Crystal record: Nb2W2Se7Te (Cm)

The starting structure is that of WSe2 (P6_3/mmc), with 1/2 of the W replaced by Nb and 1/8 of the Se replaced by Te in one ordered arrangement.

Method
VASP relaxed the cell in PBE+D3(BJ), with PBE PAW potentials (Se, Nb_sv, Te, W_sv), a 450 eV cutoff, Gaussian smearing of 0.1 eV.

Computing times, on virtual CPUs of a shared server
Method | k-points | One run
PBE+D3(BJ) (VASP) | 10×6×10 | 4.4 min on 8 CPUs
r2SCAN+rVV10 (VASP) | 10×6×10 | 7.6 min on 16 CPUs
One run is the wall time to compute the 12-atom cell from scratch, at fixed geometry with those k-points, plus any analysis of its bands, orbitals and charges, which differs between methods.

The density of states is a broadened average over interpolated bands, and can be 20% or more from the value at the Fermi level itself. The orbitals' densities at the program's own Fermi level add up to more than the PBE+D3(BJ) density of states. Two such values in three are over 10% too low, and some by half.

Structure
The crystal is monoclinic, Cm (No. 8), with a = 26.089 Å, b = 3.382 Å, c = 5.854 Å, β = 102.9°. Its sites are Se 2a (0.5595, 0, 0.888), 2a (0.3118, 0, 0.984), 2a (0.4403, 0, 0.113), 2a (0.0545, 0, 0.387), 2a (0.8091, 0, 0.476), 2a (0.1902, 0, 0.523), 2a (0.9429, 0, 0.609); Nb 2a (0.6223, 0, 0.302), 2a (0.3759, 0, 0.704); Te 2a (0.6955, 0, 0.024); W 2a (0.1222, 0, 0.772), 2a (0.8759, 0, 0.219).

Properties
Method | Formation energy (eV/atom) | Volume per atom (Å³) | Density of states within 0.4 eV of E_F (states/eV per atom)
PBE+D3(BJ) | −0.637 | 20.97 | 0.47

It has no band gap in PBE+D3(BJ), and the states at the Fermi level are mainly Nb d and W d. The tight-binding model GFN1-xTB disagrees on the volume per atom, giving 18.25 Å³.